Computed properties of ZrSc2Pt3Hg3 (Amm2)

ZrSc2Pt3Hg3 was modelled from ScPtZn (P-62m) by replacing 33.3% of the Sc by Zr in an ordered pattern, then replacing Zn by Hg.

The geometry is from r2SCAN (our DFT code, 500 eV cutoff) under symmetry constraints. Values from the hybrid HSE06 (our DFT code), PBEsol (our DFT code) and the machine-learned potential PET-OMAD-S follow a separate relaxation.

Computing times, on virtual CPUs of a shared AMD EPYC server
Method | k-points | One run
r2SCAN (our DFT code) | 6×6×10 | 2.3 min on 1 CPU
r2SCAN (VASP) | 6×6×10 | not given
PBEsol (our DFT code) | 6×6×10 | 93 s on 1 CPU
r2SCAN+D3(BJ) (our DFT code) | 6×6×10 | 1.8 min on 2 CPUs
HSE06 (our DFT code) | 6×6×10 | 1.8 min on 12 CPUs
HSE12 (our DFT code) | 6×6×10 | 94 s on 12 CPUs
PET-OMAD-S | n/a | under 1 s on 1 CPU
One run is the wall time to compute the 9-atom cell from scratch, at fixed geometry with those k-points, plus any analysis of its bands, orbitals and charges, which differs between methods.

HSE06 tends to make a metal's bands too wide and its moments too large, so a GGA is often nearer to measurement. The density of states is a broadened average over interpolated bands, and can be 20% or more from the value at the Fermi level itself.

Property | r2SCAN | HSE06 | PBEsol | PET-OMAD-S
Formation energy (eV/atom) | −0.746 | −0.804 | −0.721 | −0.748
Volume per atom (Å³) | 19.25 | 19.21 | 18.73 | 18.63
Bulk modulus (GPa) | n/a | n/a | n/a | 127
Density of states at E_F (states/eV per atom) | 0.72 | 0.56 | 0.72 | n/a

It has no band gap in r2SCAN. It has none in HSE06 or HSE12 either.

At 0 K, PET-OMAD-S finds no imaginary vibration in a supercell of 36 atoms.

The crystal is orthorhombic (Amm2). Its primitive cell in JSON:
{"lattice_angstrom": [[7.5846, -0.0412, 0.0], [-3.828, 6.6303, 0.0], [0.0, 0.0, 3.4558]], "species": ["Zr", "Sc", "Sc", "Hg", "Hg", "Hg", "Pt", "Pt", "Pt"], "fractional": [[0.0, 0.6036, 0.0], [0.6096, 0.0028, 0.0], [0.3904, 0.3932, 0.0], [0.0, 0.2725, 0.5], [0.286, 0.006, 0.5], [0.714, 0.72, 0.5], [0.0, 0.9954, 0.0], [0.674, 0.3402, 0.5], [0.326, 0.6663, 0.5]]}